Relaxed structures from a DFT study of Rh on Si's site in Si3N4 (P31c)

They can include metastable forms and reference structures, such as a clean host or a free molecule. Learned potentials proposed many of the starting structures, and made any amorphous part.

A periodic cell (N96RhSi71, charge -3), relaxed in r2SCAN:
168
Lattice="0 13.4278 0 11.6288 6.7139 0 -3.8763 6.7139 -11.2395" pbc="T T T"
Si -2.381 10.538 -11.224
Si 1.619 17.244 -11.238
Si 7.481 19.579 -11.221
Si 2.519 23.579 -11.236
Si 5.458 24.026 -11.203
N 5.298 13.33 -11.112
N -2.621 8.823 -11.001
N 1.231 11.304 -11.016
N -2.471 13.437 -11.016
N 1.221 15.555 -11.024
N -2.577 17.954 -11.044
N 5.122 18.239 -11.036
N 1.445 20.111 -11.026
N 5.077 22.312 -11.018
Rh 6.376 16.682 -10.731
N 2.711 9.342 -9.702
N -1.679 11.119 -9.709
N 2.842 13.127 -9.715
N -1.138 16.032 -9.716
N 2.191 17.826 -9.691
N -0.958 19.769 -9.704
N 6.723 19.9 -9.678
N 6.076 24.624 -9.705
Si 1.319 12.307 -9.601
Si -1.645 12.852 -9.611
Si 6.168 13.135 -9.602
N 7.91 13.287 -9.626
N -0.002 13.424 -9.592
Si 8.107 14.993 -9.593
Si 0.334 15.12 -9.592
Si -2.471 18.914 -9.607
Si 5.221 19.016 -9.569
Si 2.278 19.566 -9.592
Si 4.198 21.859 -9.592
N 6.404 15.079 -9.461
N 3.881 20.178 -9.549
N 0.001 8.942 -8.745
N 3.881 15.661 -8.7
N 7.749 22.407 -8.736
Si 5.535 16.344 -8.549
Si 6.392 23.478 -8.464
Si -0.209 7.249 -8.433
Si 1.567 9.604 -8.433
Si -1.356 9.984 -8.45
Si 3.659 13.968 -8.41
Si -2.294 16.291 -8.435
Si 2.556 16.697 -8.41
Si 7.53 20.724 -8.426
N -2.622 8.827 -8.22
N 1.203 11.291 -8.213
N -2.453 13.467 -8.218
N 1.245 15.546 -8.202
N -2.602 17.969 -8.188
N 5.028 18.042 -8.165
N 1.434 20.166 -8.205
N 5.123 22.292 -8.205
N 5.216 13.297 -8.12
N -1.033 7.022 -6.903
N 2.178 9.038 -6.895
N -1.165 10.801 -6.907
N 6.607 10.808 -6.895
N 2.819 13.722 -6.884
N -1.676 15.728 -6.906
N 6.04 15.772 -6.889
N 2.693 17.532 -6.872
N 6.729 20.472 -6.887
Si 2.248 7.303 -6.781
Si 0.308 11.722 -6.791
Si 8.069 11.738 -6.815
N -0.006 13.422 -6.782
N 7.733 13.436 -6.813
Si -1.633 13.999 -6.79
Si 6.088 14.035 -6.812
Si 1.308 14.553 -6.78
Si 9.053 14.55 -6.803
Si 4.167 18.451 -6.765
Si 5.194 21.284 -6.792
N 3.872 20.167 -6.743
N 3.881 11.193 -5.919
N -0.003 17.915 -5.949
N 7.737 17.903 -5.919
Si -0.23 6.168 -5.622
Si 2.529 10.163 -5.621
Si 5.462 10.547 -5.623
Si 3.658 12.885 -5.621
Si -1.357 16.88 -5.648
Si 6.37 16.867 -5.624
Si 1.555 17.245 -5.61
Si 9.313 17.241 -5.634
Si 7.516 19.591 -5.621
N 1.414 6.701 -5.398
N 5.087 8.861 -5.399
N 1.243 11.314 -5.404
N 9.001 11.335 -5.429
N 5.292 13.43 -5.388
N 1.195 15.56 -5.393
N 8.951 15.557 -5.411
N 5.099 18.032 -5.377
N 9.169 20.101 -5.417
N -1.17 2.635 -4.144
N -1.034 6.413 -4.09
N 2.718 9.33 -4.098
N 6.067 11.117 -4.085
N 2.842 13.119 -4.085
N 6.586 16.058 -4.076
N 2.167 17.826 -4.076
N 9.967 17.797 -4.118
N 6.7 19.841 -4.096
Si 2.233 6.134 -3.973
N 3.863 6.719 -3.959
Si 4.195 8.419 -3.977
Si 1.307 12.306 -3.974
Si 9.062 12.298 -3.986
Si 6.118 12.855 -3.981
N -0.019 13.42 -3.979
N 7.748 13.432 -3.992
Si 0.277 15.133 -3.966
Si 8.058 15.133 -3.982
Si 5.18 19.023 -3.966
Si 9.983 19.528 -3.994
N 7.757 8.931 -3.16
N 0.004 8.945 -3.136
N 3.866 15.669 -3.117
Si 7.538 7.247 -2.818
Si -0.234 7.262 -2.799
Si 1.574 9.592 -2.822
Si 9.356 9.579 -2.802
Si 6.434 9.978 -2.813
Si 3.644 13.979 -2.805
Si 5.438 16.322 -2.804
Si 2.505 16.697 -2.792
Si 10.281 16.695 -2.811
N 1.411 6.733 -2.593
N 5.125 8.832 -2.592
N 1.214 11.275 -2.6
N 8.945 11.278 -2.628
N 5.291 13.451 -2.593
N 1.253 15.514 -2.6
N 8.993 15.551 -2.603
N 5.066 18.007 -2.581
N 9.122 20.022 -2.622
N 10.04 8.89 -1.472
N 2.691 4.088 -1.263
N 6.712 7.005 -1.29
N 2.217 9.008 -1.306
N 6.626 10.798 -1.282
N 2.85 13.719 -1.272
N 10.601 13.783 -1.27
N 6.04 15.743 -1.271
N 10.48 17.501 -1.278
Si 4.164 5 -1.154
N 3.869 6.706 -1.159
Si 2.234 7.277 -1.163
Si 9.998 7.26 -1.248
Si 5.194 7.827 -1.174
Si 0.329 11.693 -1.153
Si 8.115 11.739 -1.174
N 0.015 13.374 -1.173
N 7.747 13.455 -1.207
Si 6.129 14.008 -1.175
Si 1.292 14.534 -1.16
Si 9.063 14.574 -1.158
N -0.008 4.527 -0.319
N 3.918 11.169 -0.336
N 7.732 17.891 -0.322
Si 7.538 6.152 -0.012
Si 2.579 10.115 -0.027
Si 3.687 12.856 -0.014

A periodic cell (N96RhSi71, charge -2, atomic moments summing to 0.8 μB), relaxed in r2SCAN:
168
Lattice="0 13.4278 0 11.6288 6.7139 0 -3.8763 6.7139 -11.2395" pbc="T T T"
Si 2.53 23.573 -11.229
Si 5.449 23.976 -11.232
Rh 6.809 16.786 -11.088
N -2.838 8.935 -11.046
N 1.258 11.314 -11.012
N 5.304 13.361 -11.04
N -2.433 13.552 -10.981
N 1.209 15.568 -11.02
N -2.61 18.005 -11.032
N 5.171 18.076 -11.024
N 1.435 20.12 -11.015
N 5.067 22.287 -11.02
N 2.718 9.328 -9.696
N -1.704 11.143 -9.738
N 2.847 13.119 -9.705
N -1.146 16.063 -9.713
N 2.175 17.825 -9.692
N -1.017 19.83 -9.707
N 6.762 19.837 -9.72
N 6.065 24.549 -9.703
Si 1.319 12.309 -9.596
Si -1.634 12.881 -9.609
Si 6.123 12.884 -9.59
N 0.008 13.433 -9.587
N 7.788 13.369 -9.604
Si 0.316 15.134 -9.594
Si -2.541 18.991 -9.608
Si 5.235 18.981 -9.624
Si 2.268 19.56 -9.593
N 3.895 20.135 -9.573
Si 4.194 21.831 -9.594
Si 7.993 15.088 -9.541
N 6.425 15.607 -9.432
N -0.002 8.96 -8.762
N 3.812 15.646 -8.667
N 7.752 22.383 -8.742
Si -1.363 10 -8.468
Si -0.22 7.271 -8.434
Si 1.568 9.605 -8.432
Si 3.645 13.953 -8.405
Si -2.303 16.313 -8.442
Si 5.391 16.273 -8.356
Si 2.495 16.702 -8.407
Si 7.537 20.69 -8.443
Si 6.4 23.422 -8.435
N -2.609 8.82 -8.226
N 1.205 11.292 -8.211
N 5.256 13.364 -8.162
N -2.449 13.456 -8.207
N 1.207 15.552 -8.189
N -2.654 17.997 -8.212
N 5.09 17.992 -8.198
N 1.425 20.172 -8.215
N 5.123 22.261 -8.209
N -1.026 7.026 -6.899
N 2.176 9.03 -6.896
N -1.171 10.807 -6.919
N 6.597 10.805 -6.895
N 2.82 13.707 -6.879
N -1.69 15.743 -6.911
N 2.701 17.543 -6.886
N 6.725 20.444 -6.907
Si 2.247 7.294 -6.787
Si 0.303 11.725 -6.79
Si 8.063 11.735 -6.802
N -0.01 13.426 -6.776
N 7.738 13.437 -6.798
Si -1.637 14.01 -6.786
Si 6.093 13.997 -6.771
Si 1.304 14.55 -6.775
Si 9.065 14.552 -6.799
N 5.958 15.721 -6.784
Si 4.191 18.443 -6.792
N 3.877 20.148 -6.777
Si 5.198 21.265 -6.791
N 3.873 11.184 -5.925
N 0.003 17.915 -5.948
N 7.733 17.889 -5.925
Si -0.223 6.169 -5.618
Si 2.52 10.156 -5.621
Si 5.452 10.54 -5.615
Si 3.644 12.868 -5.604
Si -1.353 16.883 -5.648
Si 6.371 16.862 -5.586
Si 9.315 17.241 -5.638
Si 1.566 17.256 -5.609
Si 7.519 19.582 -5.626
N 1.422 6.697 -5.401
N 5.087 8.85 -5.405
N 1.238 11.315 -5.403
N 9.005 11.338 -5.426
N 5.288 13.38 -5.379
N 1.207 15.567 -5.395
N 8.95 15.556 -5.411
N 5.104 18.036 -5.389
N 9.165 20.105 -5.413
N -1.173 2.63 -4.146
N -1.028 6.415 -4.086
N 2.723 9.335 -4.097
N 6.062 11.106 -4.079
N 2.837 13.118 -4.07
N 6.598 16.056 -4.057
N 2.182 17.834 -4.077
N 9.962 17.803 -4.12
N 6.708 19.84 -4.103
Si 2.245 6.144 -3.971
N 3.875 6.719 -3.97
Si 4.197 8.418 -3.976
Si 1.3 12.31 -3.974
Si 9.066 12.3 -3.977
Si 6.116 12.838 -3.96
N -0.021 13.429 -3.977
N 7.745 13.428 -3.982
Si 0.281 15.14 -3.976
Si 8.06 15.128 -3.98
Si 5.189 19.025 -3.975
Si 9.981 19.534 -3.989
N 7.743 8.926 -3.186
N 0.007 8.961 -3.152
N 3.885 15.664 -3.143
Si 7.538 7.246 -2.82
Si -0.217 7.277 -2.81
Si 1.576 9.603 -2.824
Si 9.33 9.577 -2.828
Si 6.43 9.974 -2.809
Si 3.641 13.989 -2.794
Si 5.45 16.318 -2.794
Si 2.531 16.693 -2.81
Si 10.278 16.695 -2.82
N 1.443 6.784 -2.601
N 5.123 8.831 -2.589
N 1.208 11.287 -2.598
N 8.941 11.271 -2.628
N 5.283 13.44 -2.577
N 1.25 15.534 -2.61
N 8.986 15.556 -2.603
N 5.11 18.01 -2.59
N 9.121 20.019 -2.604
N 9.942 8.883 -1.46
N 2.802 4.03 -1.273
N 6.725 7.016 -1.28
N 2.221 9.048 -1.302
N 6.622 10.794 -1.276
N 10.608 13.84 -1.28
N 6.055 15.733 -1.264
N 10.476 17.5 -1.279
Si 4.214 5.007 -1.167
N 3.888 6.71 -1.163
Si 2.263 7.317 -1.163
Si 9.975 7.257 -1.216
Si 5.203 7.837 -1.167
Si 0.319 11.708 -1.166
N -0.005 13.39 -1.169
N 7.76 13.421 -1.182
N 2.83 13.779 -1.246
Si 6.137 13.992 -1.166
Si 1.252 14.567 -1.17
Si 9.056 14.566 -1.172
Si 8.139 11.694 -1.144
N 0.227 4.754 -0.733
N 3.897 11.202 -0.323
N 7.745 17.896 -0.31
Si 1.545 3.917 -0.07
Si 11.437 12.937 -0.051
Si 7.538 6.159 -0.001
Si 2.553 10.156 -0.015
Si 5.474 10.541 -0.005
Si 3.664 12.889 0

A periodic cell (N96RhSi71, atomic moments summing to 0.8 μB), relaxed in r2SCAN:
168
Lattice="0 13.4278 0 11.6288 6.7139 0 -3.8763 6.7139 -11.2395" pbc="T T T"
Si 7.544 19.742 -11.223
Si 2.529 23.567 -11.237
N -2.849 8.934 -11.074
N 5.184 18.089 -11.053
N 1.257 11.31 -11.019
N 5.3 13.358 -11.028
N -2.427 13.525 -10.982
N 1.21 15.565 -11.023
N -2.618 18.014 -11.027
N 1.427 20.121 -11.019
N 5.075 22.273 -11.025
N 2.72 9.325 -9.703
N -1.674 11.132 -9.708
N 2.85 13.115 -9.707
N -1.148 16.057 -9.71
N 2.182 17.824 -9.707
N -1.032 19.847 -9.712
N 6.743 19.862 -9.69
N 6.066 24.525 -9.707
Si 1.321 12.304 -9.596
Si 6.117 12.832 -9.594
Si -1.619 12.882 -9.589
N 0.013 13.433 -9.588
N 7.763 13.391 -9.603
Si 0.32 15.135 -9.595
Si -2.548 19 -9.603
Si 5.217 19.005 -9.617
Si 2.257 19.558 -9.597
N 3.885 20.132 -9.591
Si 4.194 21.831 -9.596
Si 8.041 15.084 -9.55
N 6.539 15.88 -9.549
N 0.005 8.951 -8.755
N 3.842 15.655 -8.713
N 7.761 22.38 -8.734
Si -0.217 7.263 -8.43
Si 1.578 9.601 -8.431
Si -1.338 9.989 -8.432
Si 3.649 13.964 -8.422
Si -2.295 16.318 -8.434
Si 5.395 16.308 -8.379
Si 2.506 16.704 -8.422
Si 7.541 20.699 -8.409
Si 6.404 23.409 -8.427
N -2.602 8.813 -8.225
N 1.204 11.287 -8.213
N -2.448 13.445 -8.198
N 5.288 13.424 -8.203
N 1.229 15.549 -8.201
N -2.655 18.003 -8.212
N 5.084 18.006 -8.211
N 1.424 20.162 -8.213
N 5.127 22.25 -8.212
N -1.02 7.016 -6.897
N 2.181 9.026 -6.896
N -1.162 10.804 -6.904
N 6.593 10.807 -6.898
N 2.838 13.722 -6.892
N -1.683 15.738 -6.905
N 6.015 15.728 -6.852
N 2.708 17.531 -6.895
N 6.724 20.447 -6.892
Si 2.245 7.292 -6.786
Si 0.313 11.723 -6.786
Si 8.065 11.727 -6.798
N -0.001 13.423 -6.78
N 7.748 13.431 -6.798
Si -1.628 14.006 -6.781
Si 6.11 13.998 -6.78
Si 1.313 14.547 -6.786
Si 9.076 14.54 -6.789
Si 4.187 18.444 -6.792
N 3.874 20.143 -6.779
Si 5.192 21.261 -6.786
N 3.873 11.186 -5.934
N 0.001 17.905 -5.933
N 7.743 17.89 -5.933
Si -0.221 6.162 -5.614
Si 2.524 10.153 -5.623
Si 5.447 10.535 -5.621
Si 3.649 12.871 -5.614
Si -1.353 16.872 -5.637
Si 6.386 16.862 -5.608
Si 9.319 17.241 -5.629
Si 1.57 17.251 -5.617
Si 7.525 19.581 -5.623
N 1.422 6.692 -5.397
N 5.081 8.848 -5.404
N 1.244 11.312 -5.402
N 9.001 11.321 -5.418
N 5.292 13.392 -5.395
N 1.207 15.562 -5.402
N 8.955 15.555 -5.412
N 5.109 18.023 -5.402
N 9.171 20.106 -5.41
N -1.18 2.607 -4.121
N -1.029 6.408 -4.082
N 2.718 9.329 -4.096
N 6.055 11.107 -4.087
N 2.842 13.12 -4.079
N 6.593 16.042 -4.083
N 2.185 17.827 -4.083
N 9.954 17.807 -4.109
N 6.708 19.822 -4.103
Si 2.245 6.135 -3.973
N 3.873 6.71 -3.972
Si 4.189 8.412 -3.979
Si 1.31 12.305 -3.979
Si 9.066 12.298 -3.984
Si 6.117 12.838 -3.972
N -0.013 13.423 -3.974
N 7.748 13.421 -3.982
Si 0.291 15.128 -3.991
Si 8.061 15.122 -3.986
Si 5.186 19.013 -3.984
Si 9.99 19.536 -3.996
N 7.713 8.921 -3.197
N 0.008 8.956 -3.144
N 3.881 15.66 -3.139
Si 9.274 9.575 -2.863
Si 7.515 7.24 -2.826
Si -0.215 7.275 -2.816
Si 1.578 9.605 -2.823
Si 6.398 9.976 -2.817
Si 3.65 13.981 -2.806
Si 5.454 16.31 -2.81
Si 2.533 16.687 -2.826
Si 10.279 16.693 -2.821
N 1.427 6.737 -2.583
N 5.11 8.827 -2.589
N 1.213 11.289 -2.597
N 8.953 11.266 -2.621
N 5.287 13.438 -2.587
N 1.232 15.545 -2.607
N 8.99 15.547 -2.607
N 5.1 18 -2.598
N 9.131 20.066 -2.615
N 9.826 8.872 -1.398
N 2.777 4.055 -1.286
N 6.723 7.012 -1.281
N 2.209 9.042 -1.295
N 6.612 10.792 -1.283
N 2.836 13.773 -1.256
N 10.606 13.804 -1.282
N 6.058 15.732 -1.276
N 10.474 17.506 -1.282
Si 4.224 5.012 -1.175
N 3.884 6.707 -1.163
Si 9.971 7.196 -1.205
Si 2.265 7.314 -1.171
Si 5.198 7.837 -1.168
Si 0.322 11.703 -1.169
Si 8.104 11.709 -1.17
N -0.004 13.398 -1.171
N 7.752 13.422 -1.188
Si 6.125 13.995 -1.171
Si 1.275 14.551 -1.191
Si 9.05 14.56 -1.18
N 0.184 4.703 -0.417
N 3.888 11.2 -0.322
N 7.749 17.89 -0.315
Rh 10.588 10.053 -0.056
Si 1.643 3.878 -0.016
Si 7.527 6.148 -0.002
Si 2.545 10.156 -0.008
Si 5.463 10.538 -0.01
Si 3.659 12.885 0.001
Si 9.324 17.245 -0.002

A periodic cell (N96RhSi71, charge -5), relaxed in r2SCAN:
168
Lattice="0 13.4278 0 11.6288 6.7139 0 -3.8763 6.7139 -11.2395" pbc="T T T"
Si -2.367 10.493 -11.237
Si 1.619 17.24 -11.23
Si 2.524 23.583 -11.229
Si 5.467 24.033 -11.194
N 5.31 13.321 -11.105
N -2.578 17.96 -11.053
N -2.372 8.776 -11.014
N 1.239 11.308 -11.014
N -2.465 13.481 -10.994
N 1.224 15.551 -11.014
N 5.033 18.164 -11.01
N 1.453 20.102 -11.032
N 5.078 22.313 -11.019
Rh 6.517 16.543 -10.522
N 2.715 9.346 -9.695
N -1.655 11.123 -9.72
N 2.835 13.127 -9.715
N 7.91 13.343 -9.7
Si 8.017 15.142 -9.669
N -1.143 16.037 -9.713
N 2.165 17.822 -9.675
N -0.943 19.749 -9.708
N 6.721 19.861 -9.7
N 6.085 24.61 -9.698
Si 1.316 12.309 -9.601
Si -1.646 12.845 -9.616
Si 6.165 13.18 -9.561
N -0.003 13.427 -9.585
Si 0.327 15.122 -9.586
Si -2.498 18.96 -9.63
Si 5.209 18.968 -9.594
Si 2.281 19.562 -9.591
Si 4.199 21.851 -9.593
N 3.879 20.179 -9.541
N 6.312 14.937 -9.216
N 0.005 8.943 -8.734
N 7.745 22.39 -8.739
N 3.833 15.64 -8.65
Si -1.375 9.974 -8.466
Si 5.501 16.316 -8.533
Si 7.521 20.698 -8.45
Si 6.393 23.468 -8.465
Si -0.221 7.25 -8.441
Si 1.565 9.604 -8.43
Si 3.647 13.945 -8.389
Si -2.307 16.302 -8.442
Si 2.536 16.695 -8.392
N -2.621 8.82 -8.232
N 1.207 11.293 -8.21
N -2.459 13.456 -8.216
N 1.21 15.555 -8.183
N -2.628 17.982 -8.212
N 4.98 18.038 -8.164
N 1.429 20.168 -8.205
N 5.121 22.286 -8.203
N 5.15 13.183 -8.058
N -1.041 7.013 -6.906
N 2.175 9.036 -6.89
N -1.17 10.799 -6.912
N 6.614 10.788 -6.89
N 2.783 13.699 -6.875
N -1.695 15.733 -6.904
N 2.672 17.541 -6.856
N 6.724 20.462 -6.895
Si 2.239 7.3 -6.781
Si 0.298 11.719 -6.794
Si 8.061 11.744 -6.825
N -0.023 13.419 -6.78
N 7.716 13.434 -6.826
Si -1.649 14 -6.793
Si 6.068 14.047 -6.847
Si 1.289 14.55 -6.773
Si 9.036 14.552 -6.838
N 5.972 15.778 -6.824
Si 4.155 18.45 -6.763
Si 5.191 21.277 -6.795
N 3.862 20.169 -6.73
N 3.879 11.18 -5.917
N -0.014 17.912 -5.938
N 7.729 17.901 -5.905
Si -0.239 6.168 -5.622
Si 2.524 10.161 -5.62
Si 5.463 10.541 -5.625
Si 3.665 12.877 -5.636
Si -1.368 16.876 -5.635
Si 6.355 16.868 -5.603
Si 1.543 17.243 -5.599
Si 9.308 17.233 -5.641
Si 7.512 19.59 -5.621
N 1.408 6.698 -5.394
N 5.087 8.854 -5.397
N 1.235 11.308 -5.406
N 8.996 11.338 -5.433
N 5.292 13.424 -5.389
N 8.951 15.549 -5.42
N 1.18 15.559 -5.388
N 5.095 18.05 -5.368
N 9.163 20.103 -5.413
N -1.174 2.636 -4.125
N -1.034 6.409 -4.085
N 2.715 9.327 -4.096
N 6.066 11.115 -4.09
N 2.848 13.11 -4.098
N 6.6 16.07 -4.054
N 2.165 17.823 -4.072
N 9.963 17.794 -4.119
N 6.705 19.854 -4.092
Si 2.232 6.13 -3.966
N 3.862 6.718 -3.951
Si 4.194 8.417 -3.973
Si 1.31 12.306 -3.978
Si 9.057 12.297 -3.983
Si 6.123 12.856 -3.994
N -0.018 13.418 -3.989
N 7.751 13.434 -4.005
Si 0.276 15.132 -3.951
Si 8.064 15.133 -3.986
Si 5.187 19.031 -3.959
Si 9.982 19.53 -3.988
N 7.757 8.938 -3.157
N 0.004 8.938 -3.13
N 3.881 15.664 -3.126
Si -0.235 7.252 -2.786
Si 7.553 7.256 -2.81
Si 1.572 9.589 -2.817
Si 9.356 9.592 -2.765
Si 6.433 9.983 -2.811
Si 3.66 13.967 -2.822
Si 5.445 16.324 -2.793
Si 2.519 16.694 -2.786
Si 10.283 16.695 -2.809
N 1.418 6.74 -2.589
N 5.125 8.831 -2.592
N 1.208 11.272 -2.608
N 8.925 11.287 -2.626
N 5.307 13.452 -2.602
N 1.276 15.499 -2.608
N 9.003 15.544 -2.603
N 5.093 18.015 -2.578
N 9.137 20.036 -2.612
N 10.013 8.917 -1.426
N 2.734 4.09 -1.282
N 6.72 7.009 -1.286
N 2.222 9.01 -1.307
N 6.6 10.806 -1.29
N 2.872 13.652 -1.314
N 10.603 13.764 -1.261
N 6.039 15.744 -1.26
N 10.482 17.507 -1.28
Si 4.174 5 -1.157
N 3.88 6.71 -1.157
Si 10.015 7.293 -1.217
Si 5.201 7.829 -1.168
Si 0.329 11.712 -1.157
N 0.034 13.393 -1.2
N 7.749 13.462 -1.222
Si 6.137 14.007 -1.179
Si 9.071 14.563 -1.153
Si 2.238 7.276 -1.15
Si 8.107 11.729 -1.144
Si 1.35 14.529 -1.149
N 0.084 4.52 -0.429
N 3.92 11.155 -0.334
N 7.737 17.893 -0.317
Si 7.551 6.159 -0.003
Si 2.572 10.12 -0.024
Si 3.694 12.844 -0.02
Si 11.391 12.796 -0.002

A periodic cell (N96RhSi71, charge -4, atomic moments summing to 0.9 μB), relaxed in r2SCAN:
168
Lattice="0 13.4278 0 11.6288 6.7139 0 -3.8763 6.7139 -11.2395" pbc="T T T"
Si -2.354 10.515 -11.233
Si 1.621 17.245 -11.236
Si 7.504 19.526 -11.228
Si 2.524 23.586 -11.234
Si 5.466 24.032 -11.2
N 5.307 13.331 -11.109
N -2.574 17.961 -11.054
N -2.482 8.795 -11.007
N 1.239 11.312 -11.017
N -2.467 13.467 -11.004
N 1.224 15.556 -11.02
N 5.083 18.218 -11.038
N 1.452 20.11 -11.031
N 5.081 22.314 -11.021
Rh 6.349 16.577 -10.616
N 2.714 9.347 -9.701
N -1.65 11.125 -9.717
N 2.84 13.13 -9.715
N 7.92 13.327 -9.679
Si 8.057 15.086 -9.651
N -1.14 16.04 -9.717
N 2.18 17.828 -9.685
N -0.944 19.759 -9.71
N 6.724 19.873 -9.687
N 6.085 24.622 -9.703
Si 1.318 12.312 -9.603
Si -1.642 12.853 -9.616
Si 6.176 13.169 -9.583
N 0.001 13.431 -9.589
Si 0.33 15.127 -9.591
Si -2.481 18.943 -9.626
Si 5.213 18.99 -9.586
Si 2.28 19.568 -9.593
Si 4.199 21.857 -9.595
N 3.881 20.181 -9.546
N 6.367 14.999 -9.315
N 0.003 8.945 -8.742
N 3.85 15.65 -8.665
N 7.747 22.4 -8.741
Si -1.363 9.985 -8.46
Si 5.505 16.335 -8.528
Si 6.393 23.476 -8.468
Si -0.213 7.252 -8.442
Si 1.566 9.608 -8.435
Si 3.65 13.957 -8.397
Si -2.301 16.301 -8.443
Si 2.542 16.701 -8.399
Si 7.526 20.711 -8.441
N -2.634 8.844 -8.237
N 1.206 11.295 -8.213
N -2.455 13.463 -8.219
N 1.224 15.556 -8.192
N -2.618 17.981 -8.207
N 4.998 18.047 -8.161
N 1.432 20.17 -8.206
N 5.122 22.293 -8.207
N 5.186 13.25 -8.092
N -1.042 7.025 -6.912
N 2.176 9.041 -6.895
N -1.167 10.803 -6.911
N 6.611 10.802 -6.895
N 2.798 13.711 -6.879
N -1.686 15.735 -6.908
N 6.003 15.777 -6.853
N 2.679 17.544 -6.864
N 6.726 20.471 -6.894
Si 2.242 7.307 -6.782
Si 0.303 11.724 -6.795
Si 8.064 11.746 -6.826
N -0.015 13.424 -6.783
N 7.722 13.441 -6.828
Si -1.642 14.004 -6.795
Si 6.076 14.042 -6.823
Si 1.297 14.555 -6.777
Si 9.038 14.562 -6.833
Si 4.157 18.458 -6.761
Si 5.193 21.285 -6.796
N 3.866 20.175 -6.735
N 3.88 11.19 -5.921
N -0.011 17.919 -5.946
N 7.732 17.906 -5.914
Si -0.239 6.176 -5.626
Si 2.526 10.165 -5.623
Si 5.463 10.548 -5.627
Si 3.659 12.882 -5.628
Si -1.364 16.882 -5.644
Si 6.362 16.872 -5.613
Si 1.545 17.25 -5.606
Si 9.31 17.241 -5.64
Si 7.514 19.595 -5.623
N 1.408 6.704 -5.398
N 5.087 8.862 -5.399
N 1.239 11.315 -5.407
N 8.998 11.342 -5.437
N 5.289 13.429 -5.388
N 1.186 15.564 -5.392
N 8.949 15.557 -5.422
N 5.095 18.045 -5.372
N 9.166 20.105 -5.417
N -1.173 2.639 -4.136
N -1.035 6.416 -4.091
N 2.717 9.331 -4.1
N 6.065 11.119 -4.089
N 2.844 13.117 -4.092
N 6.596 16.069 -4.065
N 2.165 17.828 -4.076
N 9.965 17.797 -4.121
N 6.702 19.852 -4.097
Si 2.231 6.137 -3.971
N 3.861 6.722 -3.956
Si 4.194 8.421 -3.977
Si 1.307 12.309 -3.978
Si 9.058 12.302 -3.99
Si 6.121 12.858 -3.988
N -0.019 13.423 -3.986
N 7.749 13.437 -4.006
Si 0.276 15.137 -3.961
Si 8.063 15.136 -3.987
Si 5.183 19.032 -3.964
Si 9.983 19.531 -3.995
N 7.755 8.937 -3.165
N 0.005 8.942 -3.132
N 3.876 15.669 -3.129
Si -0.235 7.257 -2.791
Si 7.545 7.255 -2.816
Si 1.574 9.593 -2.821
Si 9.351 9.591 -2.789
Si 6.432 9.984 -2.814
Si 3.654 13.976 -2.817
Si 5.443 16.328 -2.801
Si 2.515 16.697 -2.794
Si 10.284 16.697 -2.812
N 1.415 6.736 -2.59
N 5.125 8.834 -2.594
N 1.211 11.276 -2.607
N 8.931 11.287 -2.634
N 5.3 13.455 -2.6
N 1.266 15.509 -2.607
N 9.003 15.546 -2.605
N 5.084 18.015 -2.583
N 9.129 20.031 -2.621
N 10.011 8.906 -1.45
N 2.724 4.086 -1.277
N 6.718 7.011 -1.289
N 2.222 9.012 -1.31
N 6.614 10.806 -1.289
N 2.865 13.688 -1.297
N 10.605 13.761 -1.265
N 6.039 15.749 -1.267
N 10.482 17.508 -1.281
Si 4.175 5.004 -1.158
N 3.876 6.711 -1.16
Si 2.236 7.279 -1.156
Si 10.005 7.278 -1.238
Si 5.198 7.831 -1.172
Si 0.33 11.707 -1.159
Si 8.109 11.743 -1.167
N 0.025 13.388 -1.194
N 7.747 13.466 -1.223
Si 6.133 14.014 -1.18
Si 1.325 14.533 -1.158
Si 9.072 14.567 -1.156
N 0.054 4.502 -0.333
N 3.921 11.164 -0.339
N 7.738 17.896 -0.32
Si 7.548 6.159 -0.007
Si 2.577 10.121 -0.029
Si 3.694 12.852 -0.021
